Relaxed structures from a DFT study of Si on Se's site in GeSe2 (I-42d)

They can include metastable forms and reference structures, such as a clean host or a free molecule. Learned potentials proposed many of the starting structures, and made any amorphous part.

A periodic cell (Ge32Se63Si, charge -2), relaxed in r2SCAN+rVV10:
96
Lattice="0 -11.5864 -9.6418 -11.5864 0 -9.6418 11.5864 0 -9.6418" pbc="T T T"
Ge 0.042 -8.871 -26.558
Se -1.534 -10.152 -25.254
Ge 2.833 -8.657 -24.08
Se -1.479 -7.256 -22.904
Se -4.378 -10.08 -22.817
Se 1.452 -10.102 -22.815
Ge -2.881 -5.808 -21.678
Ge -2.912 -11.521 -21.646
Se -7.241 -10.19 -20.506
Se 4.284 -10.141 -20.498
Se -1.461 -4.316 -20.516
Se -1.463 -10.109 -20.411
Se -4.321 -7.22 -20.425
Se 1.455 -7.119 -20.415
Ge 5.788 -11.537 -19.345
Ge -5.776 -5.779 -19.231
Ge 0.047 -5.619 -19.225
Se -1.679 -1.486 -18.567
Se 4.399 -7.247 -18.162
Se -4.416 -10.156 -18.053
Se 1.443 -10.114 -18.09
Se 7.26 -10.134 -18.124
Se -4.319 -4.31 -18.056
Si -10.032 -10.501 -17.964
Se -7.238 -7.227 -18.045
Se -1.375 -7.113 -18.038
Se 1.407 -4.088 -18.031
Ge -0.099 -2.42 -17.116
Ge 5.83 -8.672 -16.921
Ge 0.046 -8.622 -16.889
Ge -5.84 -8.7 -16.84
Ge 5.736 -2.994 -16.829
Se 1.296 -0.63 -16.339
Se -1.434 -10.057 -15.717
Se 4.359 -10.098 -15.733
Se -4.366 -7.212 -15.726
Se 1.504 -7.198 -15.69
Se 7.197 -7.222 -15.651
Se -7.21 -4.307 -15.696
Se -1.208 -3.992 -15.684
Se -4.33 -1.383 -15.675
Se -7.274 -10.122 -15.603
Se -10.247 -7.288 -15.619
Se 4.451 -4.394 -15.499
Ge 2.606 -2.901 -14.693
Ge 2.949 -8.652 -14.486
Ge 8.649 -8.69 -14.467
Ge -2.884 -8.611 -14.524
Ge 8.646 -2.916 -14.481
Ge -2.845 -2.793 -14.478
Se -4.359 -10.079 -13.399
Se -1.43 -7.115 -13.394
Se 1.497 -10.119 -13.338
Se -10.103 -4.347 -13.293
Se -4.273 -4.287 -13.314
Se 4.222 -1.57 -13.297
Se -7.235 -1.419 -13.303
Se 4.376 -7.305 -13.177
Se -7.269 -7.24 -13.243
Se 1.469 -4.543 -13.178
Se 7.24 -4.382 -13.243
Se -1.458 -1.378 -13.189
Ge -2.936 -11.515 -12.167
Ge -2.855 -5.744 -12.089
Ge 2.923 -0.06 -12.11
Ge 2.867 -5.911 -11.963
Ge -8.667 -5.756 -12.047
Se -10.285 -1.413 -11.062
Se -1.488 -10.04 -11.05
Se 7.163 -1.369 -11.006
Se -4.328 -7.212 -10.948
Se -7.205 -4.317 -10.869
Se 1.431 -1.442 -10.856
Se -1.408 -4.393 -10.802
Se 4.338 -4.415 -10.819
Se -4.32 -1.431 -10.817
Se 1.454 -7.376 -10.674
Ge -0.092 -11.493 -9.763
Ge -5.749 -5.778 -9.693
Ge -0.028 -5.9 -9.574
Ge -5.831 -0.049 -9.619
Ge 0.013 -0.002 -9.639
Se -4.347 -4.321 -8.482
Se 4.392 -1.426 -8.466
Se 1.409 -4.372 -8.439
Se -7.256 -1.494 -8.41
Se -1.431 -1.421 -8.397
Se -1.456 -7.28 -8.315
Ge -0.008 -2.919 -7.231
Ge 5.829 -2.849 -7.233
Se -4.352 -1.499 -6.087
Se -1.453 -4.349 -6.012
Se 1.449 -1.472 -6.043
Ge 2.919 -2.886 -4.838
Se -1.51 -1.435 -3.678
Ge 2.872 -0.015 -2.447

A periodic cell (Ge32Se63Si), relaxed in r2SCAN+rVV10:
96
Lattice="0 -11.5864 -9.6418 -11.5864 0 -9.6418 11.5864 0 -9.6418" pbc="T T T"
Se -1.408 -10.167 -25.35
Ge -2.829 -8.707 -24.155
Se -4.329 -10.104 -22.933
Se 1.468 -10.1 -22.894
Se -1.432 -7.242 -22.919
Ge -2.957 -11.542 -21.662
Ge 2.881 -11.549 -21.673
Se -1.484 -10.13 -20.457
Se 4.34 -10.131 -20.463
Se -4.364 -7.228 -20.506
Se 1.464 -7.197 -20.471
Se -1.47 -4.357 -20.511
Se -7.696 -10.16 -20.186
Ge -0.018 -11.574 -19.278
Ge 5.81 -11.576 -19.289
Ge -0.012 -5.771 -19.289
Ge -5.943 -11.496 -19.205
Ge 0.108 -0.082 -19.242
Se -1.506 -1.51 -18.185
Se -4.424 -10.087 -18.078
Se 1.422 -10.12 -18.086
Se 7.249 -10.137 -18.083
Se -1.445 -7.219 -18.084
Se 4.373 -7.214 -18.051
Se -4.343 -4.334 -18.082
Se -7.231 -7.178 -18.047
Se 1.398 -4.322 -18.044
Si -9.722 -10.794 -17.712
Ge -11.306 -8.919 -16.936
Ge -0.009 -8.67 -16.875
Ge 5.816 -8.683 -16.873
Ge -5.773 -2.882 -16.87
Ge -0.123 -2.902 -16.91
Ge 5.798 -2.898 -16.861
Ge -5.779 -8.597 -16.825
Se -1.477 -10.095 -15.68
Se 4.362 -10.123 -15.678
Se 7.28 -7.258 -15.681
Se 1.448 -7.247 -15.664
Se 4.267 -4.28 -15.685
Se -4.337 -1.438 -15.656
Se 1.267 -1.357 -15.683
Se -7.165 -10.045 -15.564
Se -10.151 -7.267 -15.622
Se -4.311 -7.176 -15.641
Se -7.207 -4.313 -15.647
Se -1.474 -4.332 -15.599
Ge 2.904 -8.696 -14.473
Ge 2.87 -2.787 -14.504
Ge -8.665 -8.607 -14.399
Ge -2.886 -8.647 -14.441
Ge -2.936 -2.886 -14.415
Se 1.43 -10.118 -13.282
Se 4.346 -7.239 -13.281
Se -10.084 -4.372 -13.302
Se 1.462 -4.281 -13.294
Se 7.25 -4.346 -13.263
Se -7.248 -1.384 -13.263
Se 4.319 -1.373 -13.294
Se -4.303 -10.107 -13.232
Se -7.197 -7.218 -13.176
Se -1.44 -7.205 -13.24
Se -4.354 -4.339 -13.195
Se -1.521 -1.461 -13.155
Ge 2.919 -5.758 -12.102
Ge 8.691 -5.814 -12.081
Ge -2.849 -11.564 -12.037
Ge -8.657 -5.76 -12.021
Ge -2.887 -5.783 -12.011
Se -10.301 -1.584 -11.061
Se 1.454 -7.198 -10.914
Se 4.349 -4.329 -10.867
Se 1.432 -1.42 -10.853
Se 7.226 -1.417 -10.899
Se -4.538 -1.311 -10.858
Se -1.393 -10.193 -10.777
Se -4.327 -7.225 -10.805
Se -1.432 -4.376 -10.784
Se -7.239 -4.314 -10.796
Ge 5.8 -5.766 -9.66
Ge -5.779 -5.775 -9.625
Ge 0.024 -5.831 -9.603
Se -1.256 -7.396 -8.4
Se -4.342 -4.328 -8.418
Se 1.452 -4.336 -8.437
Se -7.282 -1.475 -8.387
Se -1.441 -1.444 -8.427
Se 4.374 -1.439 -8.436
Ge 0.001 -2.907 -7.232
Se -1.461 -4.34 -6.04
Se 1.448 -1.458 -6.033
Se -4.37 -1.447 -6.013
Ge -2.908 -2.894 -4.832
Ge 2.921 -2.87 -4.824
Se -1.467 -1.459 -3.631
Ge 2.768 -0.076 -2.422

A periodic cell (Ge32Se63Si), relaxed in r2SCAN+rVV10:
96
Lattice="0 -11.5864 -9.6418 -11.5864 0 -9.6418 11.5864 0 -9.6418" pbc="T T T"
Ge 0.251 -8.973 -26.495
Se -1.478 -10.169 -25.299
Se -4.374 -10.103 -22.892
Se 1.477 -10.068 -22.892
Se -1.473 -7.235 -22.922
Ge -2.958 -11.546 -21.671
Ge 2.883 -11.524 -21.675
Se -1.475 -10.126 -20.485
Se 4.34 -10.106 -20.467
Se -4.395 -7.201 -20.528
Se 1.456 -7.176 -20.487
Se -1.483 -4.342 -20.545
Se -7.529 -10.114 -20.353
Ge -0.017 -11.564 -19.292
Ge 5.804 -11.557 -19.295
Ge -5.908 -11.478 -19.261
Ge -0.031 -5.756 -19.316
Ge 0.072 -0.085 -19.207
Se -1.584 -1.545 -18.27
Se -4.412 -10.068 -18.095
Se 1.417 -10.102 -18.101
Se 7.239 -10.12 -18.082
Se -7.254 -7.168 -18.077
Se -1.462 -7.205 -18.109
Se 4.355 -7.202 -18.063
Se -4.361 -4.316 -18.113
Se 1.366 -4.293 -18.069
Si -9.778 -10.868 -17.606
Ge -0.185 -2.881 -16.969
Ge -0.024 -8.653 -16.899
Ge 5.798 -8.668 -16.88
Ge -5.785 -8.579 -16.864
Se 1.184 -1.266 -15.752
Se -1.484 -10.084 -15.702
Se 4.337 -10.097 -15.68
Se -4.315 -7.164 -15.667
Se 1.427 -7.22 -15.695
Se 7.258 -7.241 -15.687
Se -7.222 -4.301 -15.668
Se 4.232 -4.215 -15.743
Se -4.349 -1.439 -15.658
Se -7.16 -10.023 -15.582
Se -10.165 -7.276 -15.621
Se -1.473 -4.316 -15.607
Ge 2.86 -2.705 -14.564
Ge 2.881 -8.656 -14.487
Ge 8.693 -8.7 -14.484
Ge -2.893 -8.637 -14.464
Ge -8.649 -8.588 -14.403
Ge -2.951 -2.887 -14.417
Se 1.44 -4.193 -13.351
Se 1.431 -10.1 -13.295
Se 4.322 -7.156 -13.342
Se -10.105 -4.35 -13.311
Se 7.232 -4.318 -13.296
Se -7.258 -1.384 -13.285
Se 4.315 -1.321 -13.337
Se -4.296 -10.096 -13.238
Se -7.199 -7.19 -13.174
Se -1.45 -7.204 -13.249
Se -4.361 -4.343 -13.194
Se -1.526 -1.471 -13.163
Ge 8.662 -5.79 -12.1
Ge 2.9 -5.681 -12.149
Ge -2.838 -11.549 -12.048
Ge -2.889 -5.784 -12.011
Ge -8.672 -5.732 -12.034
Se 1.466 -7.156 -10.966
Se -10.275 -1.528 -11.046
Se 4.337 -4.279 -10.893
Se 1.442 -1.407 -10.861
Se 7.204 -1.393 -10.931
Se -1.39 -10.178 -10.772
Se -4.334 -7.218 -10.803
Se -1.441 -4.388 -10.762
Se -7.249 -4.297 -10.799
Se -4.48 -1.339 -10.837
Ge 5.768 -5.74 -9.684
Ge -5.792 -5.763 -9.631
Ge 0.03 -5.849 -9.602
Se -1.231 -7.459 -8.423
Se -4.346 -4.329 -8.417
Se 1.455 -4.342 -8.442
Se -7.272 -1.429 -8.431
Se -1.441 -1.437 -8.445
Se 4.364 -1.416 -8.442
Ge -5.785 -2.857 -7.26
Ge 0.002 -2.9 -7.251
Ge 5.801 -2.871 -7.244
Se -1.462 -4.325 -6.052
Se 1.443 -1.448 -6.054
Se -4.365 -1.423 -6.032
Ge -2.906 -2.873 -4.848
Ge 2.908 -2.861 -4.838
Se -1.455 -1.445 -3.645
Ge 2.798 -0.035 -2.435

A periodic cell (Ge16Se31Si), relaxed in r2SCAN+rVV10:
48
Lattice="-11.5864 0 0 0 -11.5864 0 -5.7932 -5.7932 9.6418" pbc="T T T"
Ge -5.738 -5.834 0.083
Ge -0.158 -5.791 0.15
Si -9.783 -9.411 0.698
Se -1.216 -1.214 1.068
Se -4.396 -10.185 1.184
Se -10.162 -4.369 1.196
Se -7.236 -1.504 1.152
Se -7.223 -7.238 1.283
Se -4.315 -4.361 1.266
Se -1.597 -7.123 1.419
Ge -11.551 -8.649 2.278
Ge -11.542 -2.77 2.309
Ge -5.856 -8.804 2.431
Ge -5.78 -2.886 2.416
Se -12.972 -10.206 3.487
Se -12.991 -4.21 3.523
Se -10.105 -12.992 3.595
Se -4.33 -13.002 3.583
Se -7.407 -10.196 3.552
Se -7.233 -4.311 3.626
Se -4.385 -7.46 3.728
Se -10.227 -7.215 3.7
Ge -8.691 -14.457 4.819
Ge -2.878 -14.451 4.776
Ge -14.409 -8.893 4.817
Ge -8.775 -8.69 4.803
Se -12.991 -7.337 5.909
Se -4.279 -4.384 5.924
Se -7.266 -13.004 6.031
Se -7.286 -7.298 6.004
Se -10.147 -4.339 5.978
Se -13.014 -13.124 6.112
Se -4.282 -10.296 6.141
Se -10.182 -10.157 6.051
Ge -14.429 -5.888 7.092
Ge -8.723 -11.579 7.245
Ge -8.696 -5.796 7.186
Ge -14.462 -11.771 7.369
Se -12.961 -16.029 8.285
Se -7.274 -15.895 8.312
Se -15.955 -7.194 8.292
Se -7.217 -10.151 8.41
Se -10.092 -7.272 8.425
Se -10.112 -13.053 8.478
Se -13.075 -10.266 8.54
Se -16.165 -13.229 8.578
Ge -17.121 -17.062 9.494
Ge -11.579 -5.861 9.589

A periodic cell (Ge16Se31Si, charge +2), relaxed in r2SCAN+rVV10:
48
Lattice="-11.5864 0 0 0 -11.5864 0 -5.7932 -5.7932 9.6418" pbc="T T T"
Ge -5.748 -5.842 0.09
Ge -0.074 -5.819 0.06
Ge -5.922 -11.539 0.249
Si -9.99 -9.441 0.208
Se -10.125 -4.34 1.095
Se -1.27 -1.159 1.08
Se -4.351 -4.321 1.219
Se -4.435 -10.08 1.292
Se -1.39 -7.313 1.284
Se -7.315 -1.521 1.286
Se -7.219 -7.189 1.377
Ge -11.558 -2.804 2.233
Ge -11.269 -8.598 2.321
Ge -5.795 -2.92 2.473
Ge -5.839 -8.681 2.594
Se -13.028 -4.272 3.379
Se -10.157 -13.005 3.536
Se -12.776 -10.118 3.477
Se -4.313 -12.996 3.561
Se -7.366 -10.136 3.669
Se -10.096 -7.14 3.718
Se -7.263 -4.346 3.672
Se -4.307 -7.323 3.783
Ge -2.837 -2.886 4.681
Ge -14.26 -8.74 4.793
Ge -8.766 -2.879 4.788
Ge -8.767 -8.684 4.924
Se -4.314 -4.336 5.853
Se -12.882 -13.241 6.026
Se -7.359 -12.998 5.984
Se -4.112 -10.294 5.977
Se -12.934 -7.165 6.037
Se -10.273 -4.33 5.951
Se -10.23 -10.109 6.136
Se -7.377 -7.266 6.188
Ge -14.574 -5.83 7.108
Ge -14.264 -11.765 7.183
Ge -8.86 -5.739 7.233
Ge -8.766 -11.587 7.259
Se -16.032 -7.287 8.206
Se -7.394 -15.849 8.322
Se -16.129 -13.274 8.385
Se -7.174 -10.193 8.371
Se -10.105 -13.076 8.525
Se -13.061 -10.273 8.513
Se -10.387 -7.088 8.494
Se -13.608 -15.834 8.827
Ge -5.693 -5.606 9.291

A periodic cell (Ge16Se31Si, charge -1, atomic moments summing to 0.7 μB), relaxed in r2SCAN+rVV10:
48
Lattice="-11.5864 0 0 0 -11.5864 0 -5.7932 -5.7932 9.6418" pbc="T T T"
Ge -5.89 -11.545 0.029
Ge -5.762 -5.815 0.014
Ge -11.567 -5.849 0.126
Ge -0.035 -0.043 0.053
Se -1.682 -1.59 0.831
Se -4.412 -10.147 1.247
Se -7.236 -7.228 1.235
Se -4.316 -4.342 1.18
Se -1.294 -7.413 1.309
Se -10.218 -4.26 1.292
Se -7.26 -1.473 1.252
Si -9.913 -10.841 1.623
Ge -11.789 -2.716 2.24
Ge -5.766 -2.926 2.414
Ge -11.401 -8.974 2.462
Ge -5.811 -8.667 2.462
Se -10.515 -12.529 3.29
Se -4.33 -13.02 3.587
Se -4.358 -7.234 3.647
Se -12.964 -4.225 3.648
Se -13.104 -10.147 3.712
Se -7.211 -10.09 3.738
Se -10.188 -7.311 3.717
Se -7.158 -4.351 3.653
Ge -8.707 -14.371 4.661
Ge -2.923 -14.454 4.832
Ge -14.509 -8.682 4.868
Ge -8.69 -8.647 4.927
Se -7.203 -13.062 6.029
Se -13.066 -7.183 6.004
Se -10.097 -4.312 5.961
Se -4.361 -4.315 6.023
Se -13.052 -13.059 6.079
Se -10.078 -10.18 6.11
Se -4.358 -10.155 6.093
Se -7.269 -7.252 6.18
Ge -14.549 -5.808 7.239
Ge -8.633 -11.675 7.261
Ge -14.47 -11.579 7.273
Ge -8.716 -5.694 7.261
Se -16.049 -7.267 8.282
Se -10.26 -7.147 8.399
Se -13.166 -15.916 8.492
Se -7.242 -15.906 8.489
Se -10.129 -13.08 8.467
Se -15.879 -13.019 8.526
Se -13.01 -10.151 8.473
Se -7.224 -10.249 8.514

A periodic cell (Ge32Se63Si, charge -1, atomic moments summing to 0.6 μB), relaxed in r2SCAN+rVV10:
96
Lattice="0 -11.5864 -9.6418 -11.5864 0 -9.6418 11.5864 0 -9.6418" pbc="T T T"
Ge 0.162 -9 -26.485
Se -1.528 -10.2 -25.239
Ge -2.926 -8.719 -24.098
Ge 2.906 -8.643 -24.047
Se -1.475 -7.272 -22.907
Se -4.383 -10.113 -22.825
Se 1.486 -10.122 -22.848
Ge -2.904 -5.829 -21.707
Ge -2.931 -11.556 -21.641
Se -7.331 -10.163 -20.475
Se -4.352 -7.238 -20.463
Se -1.467 -4.363 -20.538
Se -1.461 -10.139 -20.436
Se 4.318 -10.126 -20.442
Se 1.467 -7.169 -20.438
Ge -5.868 -11.574 -19.257
Ge 5.81 -11.555 -19.295
Ge -5.785 -5.785 -19.261
Ge 0.009 -5.713 -19.264
Se -1.691 -1.582 -18.496
Se -4.4 -10.138 -18.069
Se 1.442 -10.126 -18.082
Se 7.269 -10.143 -18.082
Se -7.237 -7.226 -18.051
Se -1.418 -7.184 -18.07
Se 4.379 -7.244 -18.105
Se -4.326 -4.33 -18.077
Se 1.369 -4.193 -18.049
Si -9.926 -10.8 -17.737
Ge -0.189 -2.654 -17.071
Ge 0.016 -8.656 -16.889
Ge 5.817 -8.688 -16.893
Ge -5.755 -2.877 -16.867
Ge 5.784 -2.925 -16.876
Ge -5.801 -8.67 -16.847
Se 1.111 -0.903 -16.048
Se -1.452 -10.089 -15.706
Se 4.35 -10.114 -15.7
Se 7.23 -7.253 -15.662
Se -4.334 -7.212 -15.692
Se 1.471 -7.223 -15.69
Se -7.205 -4.323 -15.676
Se -7.211 -10.095 -15.584
Se -10.206 -7.328 -15.605
Se 4.367 -4.323 -15.627
Se -1.312 -4.162 -15.62
Se -4.325 -1.431 -15.647
Ge 2.822 -2.794 -14.571
Ge 2.917 -8.67 -14.482
Ge -2.878 -8.641 -14.488
Ge -8.666 -2.898 -14.472
Ge 8.678 -2.919 -14.485
Ge -2.887 -2.86 -14.425
Se -4.318 -10.102 -13.312
Se 1.467 -10.127 -13.314
Se -1.429 -7.18 -13.312
Se 4.351 -7.239 -13.258
Se -10.099 -4.377 -13.299
Se 1.479 -4.371 -13.253
Se 7.244 -4.364 -13.263
Se 4.34 -1.452 -13.251
Se -7.245 -1.426 -13.286
Se -7.216 -7.235 -13.192
Se -4.306 -4.338 -13.233
Se -1.48 -1.452 -13.146
Ge -2.875 -11.547 -12.108
Ge -8.661 -5.765 -12.031
Ge -2.863 -5.792 -12.033
Ge 2.891 -5.809 -12.039
Ge 2.929 -0.008 -12.039
Se -10.273 -1.479 -11.05
Se 7.178 -1.385 -10.97
Se -1.433 -10.127 -10.902
Se -4.32 -7.239 -10.853
Se 1.481 -7.299 -10.812
Se -1.411 -4.433 -10.755
Se 4.347 -4.369 -10.83
Se -7.219 -4.329 -10.824
Se -4.384 -1.411 -10.797
Se 1.456 -1.438 -10.84
Ge -5.763 -5.791 -9.65
Ge 0.014 -5.922 -9.566
Ge 0.008 -0.005 -9.631
Ge 11.545 -0.039 -9.642
Se -1.316 -7.449 -8.36
Se 1.442 -4.397 -8.425
Se -4.335 -4.343 -8.446
Se -7.276 -1.46 -8.401
Se -1.426 -1.456 -8.421
Se 4.393 -1.438 -8.439
Ge 0.006 -2.937 -7.24
Se -4.337 -1.477 -6.06
Se -1.451 -4.366 -6.035
Se 1.455 -1.488 -6.049
Se -1.47 -1.46 -3.659
Ge 2.845 -0.035 -2.435

A periodic cell (Ge16Se31Si, charge -1, atomic moments summing to 0.4 μB), relaxed in r2SCAN+rVV10:
48
Lattice="-11.5864 0 0 0 -11.5864 0 -5.7932 -5.7932 9.6418" pbc="T T T"
Ge -5.781 -5.816 0.03
Ge -11.428 -11.468 0.07
Ge -11.624 -5.85 0.093
Se -1.4 -1.427 1.1
Si -9.812 -10.087 1.191
Se -4.371 -10.147 1.212
Se -7.222 -7.262 1.24
Se -10.162 -4.351 1.219
Se -4.348 -4.366 1.239
Se -7.226 -1.444 1.201
Se -1.45 -7.224 1.363
Ge -11.48 -8.798 2.355
Ge -11.612 -2.854 2.357
Ge -5.787 -2.89 2.416
Ge -5.799 -8.719 2.455
Se -10.15 -13.006 3.573
Se -4.334 -13.033 3.61
Se -13.029 -10.184 3.607
Se -13.016 -4.296 3.616
Se -7.259 -4.313 3.606
Se -7.254 -10.124 3.687
Se -4.344 -7.313 3.676
Se -10.216 -7.24 3.728
Ge -14.482 -14.477 4.828
Ge -8.709 -14.447 4.805
Ge -14.445 -8.774 4.834
Ge -8.713 -8.636 4.855
Se -7.258 -13.027 6.022
Se -10.122 -10.147 6.05
Se -13.03 -7.248 5.977
Se -4.33 -4.359 6.003
Se -10.125 -4.338 6.003
Se -13.057 -13.058 6.081
Se -4.338 -10.168 6.082
Se -7.249 -7.262 6.101
Ge -14.5 -5.858 7.199
Ge -14.513 -11.637 7.299
Ge -8.688 -11.59 7.252
Ge -8.66 -5.74 7.259
Se -16.011 -7.246 8.327
Se -13.056 -15.969 8.395
Se -10.152 -7.21 8.406
Se -7.23 -15.921 8.479
Se -10.12 -13.043 8.465
Se -13.047 -10.184 8.487
Se -7.204 -10.191 8.456
Se -15.932 -13.095 8.557
Ge -11.593 -5.788 9.622

A periodic cell (Ge32Se63Si, charge -1, atomic moments summing to 0.4 μB), relaxed in r2SCAN+rVV10:
96
Lattice="0 -11.5864 -9.6418 -11.5864 0 -9.6418 11.5864 0 -9.6418" pbc="T T T"
Se -1.44 -10.118 -25.339
Ge -2.881 -8.726 -24.124
Se -4.346 -10.13 -22.875
Se 1.465 -10.134 -22.89
Se -1.476 -7.244 -22.908
Se -7.226 -10.18 -20.56
Se -1.456 -10.157 -20.486
Se 4.339 -10.158 -20.471
Se -4.363 -7.244 -20.49
Se 1.442 -7.216 -20.491
Se -1.472 -4.358 -20.486
Ge -5.811 -5.813 -19.276
Ge -0.005 -5.78 -19.283
Ge -11.439 -11.486 -19.199
Se -1.404 -1.462 -18.184
Si -9.803 -10.138 -18.079
Se -4.38 -10.141 -18.081
Se 1.429 -10.139 -18.082
Se 7.245 -10.142 -18.079
Se -7.248 -7.263 -18.067
Se -1.44 -7.245 -18.09
Se 4.362 -7.242 -18.077
Se -4.368 -4.357 -18.087
Se 1.43 -4.353 -18.061
Ge -11.451 -8.791 -16.965
Ge -5.804 -8.697 -16.852
Ge -0.005 -8.689 -16.875
Ge 5.806 -8.693 -16.875
Ge -5.792 -2.904 -16.874
Ge -0.026 -2.863 -16.913
Se -1.453 -10.124 -15.668
Se 4.339 -10.123 -15.685
Se -4.335 -7.255 -15.675
Se 1.452 -7.255 -15.679
Se -7.245 -4.351 -15.689
Se -1.426 -4.326 -15.671
Se 4.323 -4.328 -15.681
Se -4.33 -1.474 -15.679
Se 1.435 -1.437 -15.69
Se -7.224 -10.103 -15.587
Se 7.224 -7.261 -15.637
Se -10.216 -7.242 -15.573
Ge -2.904 -8.696 -14.451
Ge 2.893 -8.697 -14.465
Ge -8.679 -2.914 -14.467
Ge -2.885 -2.906 -14.466
Ge 2.872 -2.889 -14.469
Ge 8.678 -2.887 -14.454
Ge -8.711 -8.637 -14.444
Se -4.34 -10.156 -13.268
Se 1.47 -10.147 -13.26
Se -1.458 -7.237 -13.27
Se 4.32 -7.236 -13.258
Se -10.118 -4.347 -13.254
Se -4.329 -4.347 -13.256
Se 1.44 -4.348 -13.25
Se 7.243 -4.347 -13.254
Se -7.232 -1.442 -13.316
Se -7.241 -7.252 -13.202
Se -1.463 -1.458 -13.244
Se 4.319 -1.462 -13.248
Ge 8.678 -5.807 -12.054
Ge -8.703 -0.06 -12.071
Ge -2.909 -0.005 -12.054
Ge -2.874 -11.561 -12.023
Ge -8.68 -5.782 -12.039
Ge -2.886 -5.794 -12.049
Ge 2.867 -5.815 -12.033
Ge 2.89 0.001 -12.046
Se -1.425 -4.367 -10.852
Se -10.209 -1.454 -10.943
Se 7.226 -1.438 -10.873
Se -1.438 -10.158 -10.815
Se 1.433 -7.266 -10.805
Se -4.335 -7.228 -10.843
Se 4.322 -4.372 -10.832
Se -7.242 -4.343 -10.823
Se -4.339 -1.448 -10.832
Se 1.447 -1.443 -10.837
Ge -5.807 -0.005 -9.655
Ge -5.788 -5.794 -9.641
Ge -0.034 -5.829 -9.597
Ge -0.008 -0.008 -9.638
Ge 5.806 -0.005 -9.639
Se 1.423 -4.341 -8.452
Se -4.362 -4.349 -8.418
Se 4.36 -1.451 -8.435
Se -7.256 -1.426 -8.431
Se -1.443 -1.447 -8.42
Se -1.418 -7.215 -8.315
Ge -5.811 -2.886 -7.238
Ge -0.006 -2.911 -7.228
Se -1.471 -4.332 -6.025
Se -4.363 -1.456 -6.023
Se 1.445 -1.48 -6.019
Se -1.47 -1.454 -3.603

A periodic cell (Ge16Se31Si, charge +1, atomic moments summing to 0.7 μB), relaxed in r2SCAN+rVV10:
48
Lattice="-11.5864 0 0 0 -11.5864 0 -5.7932 -5.7932 9.6418" pbc="T T T"
Ge -11.466 -11.53 0.069
Ge -0.235 -5.801 0.179
Se -4.305 -10.158 1.071
Si -9.111 -8.676 1.128
Se -1.443 -1.452 1.123
Se -7.189 -1.486 1.184
Se -10.267 -4.371 1.251
Se -4.328 -4.39 1.294
Se -1.718 -7.13 1.415
Se -7.085 -7.132 1.468
Ge -11.879 -9.051 1.902
Ge -5.713 -8.88 2.44
Ge -11.66 -2.852 2.427
Ge -5.774 -2.886 2.461
Se -10.132 -7.539 3.177
Se -7.354 -10.282 3.439
Se -10.193 -13.018 3.634
Se -13.107 -10.33 3.551
Se -7.261 -4.313 3.619
Se -4.358 -13.006 3.661
Se -4.36 -7.464 3.746
Se -13.057 -4.289 3.686
Ge -8.697 -8.764 4.71
Ge -8.745 -2.903 4.811
Ge -2.953 -14.475 4.875
Ge -14.401 -8.882 4.866
Se -10.171 -10.152 5.933
Se -12.988 -7.315 5.943
Se -7.253 -7.319 5.901
Se -10.161 -4.478 5.909
Se -7.318 -13.055 6.048
Se -4.348 -4.418 6.017
Se -13.099 -13.114 6.2
Se -4.325 -10.182 6.211
Ge -8.681 -5.864 7.149
Ge -8.741 -11.565 7.203
Ge -14.477 -5.904 7.172
Ge -14.498 -11.661 7.404
Se -13.018 -16.027 8.362
Se -7.242 -16.034 8.36
Se -10.196 -13.021 8.387
Se -7.237 -10.155 8.384
Se -15.917 -7.307 8.394
Se -10.112 -7.308 8.391
Se -13.124 -10.142 8.589
Se -16.001 -13.119 8.754
Ge -11.531 -11.527 9.618
Ge -11.554 -5.867 9.579

A periodic cell (Ge16Se31Si, charge -4), relaxed in r2SCAN+rVV10:
48
Lattice="-11.5864 0 0 0 -11.5864 0 -5.7932 -5.7932 9.6418" pbc="T T T"
Ge -5.853 -5.851 0.008
Ge -0.067 -11.625 0.1
Ge -11.458 -5.677 0.111
Se -1.499 -1.631 1.083
Se -7.169 -1.507 1.121
Si -9.94 -10.33 1.173
Se -7.242 -7.292 1.232
Se -1.289 -7.253 1.17
Se -4.407 -4.388 1.171
Se -4.373 -10.153 1.269
Se -10.164 -4.278 1.431
Ge -11.446 -8.824 2.316
Ge -5.824 -2.952 2.444
Ge -5.795 -8.681 2.612
Ge -11.563 -2.602 2.773
Se -9.959 -11.85 2.949
Se -7.527 -10.274 3.418
Se -4.139 -7.084 3.493
Se -13.292 -4.478 3.474
Se -4.358 -13.094 3.621
Se -13.01 -10.108 3.66
Se -10.212 -7.312 3.733
Se -7.232 -4.257 3.742
Ge -8.94 -14.223 4.635
Ge -8.766 -8.809 4.821
Ge -14.443 -8.621 4.759
Ge -2.948 -3.048 4.776
Se -13.048 -13.099 5.895
Se -4.325 -10.129 5.926
Se -10.077 -4.455 5.931
Se -7.243 -7.405 5.973
Se -7.248 -13.11 6.132
Se -13.032 -7.26 6.084
Se -10.098 -10.161 6.247
Se -4.366 -4.305 6.202
Ge -14.468 -11.611 7.114
Ge -8.691 -5.867 7.146
Ge -8.574 -11.638 7.322
Ge -14.504 -5.85 7.287
Se -12.96 -15.991 8.393
Se -7.265 -16.042 8.361
Se -15.895 -12.967 8.405
Se -13.039 -10.191 8.365
Se -15.973 -7.284 8.403
Se -10.118 -7.306 8.416
Se -10.124 -13.046 8.493
Se -7.238 -10.128 8.57
Ge -11.499 -5.81 9.625
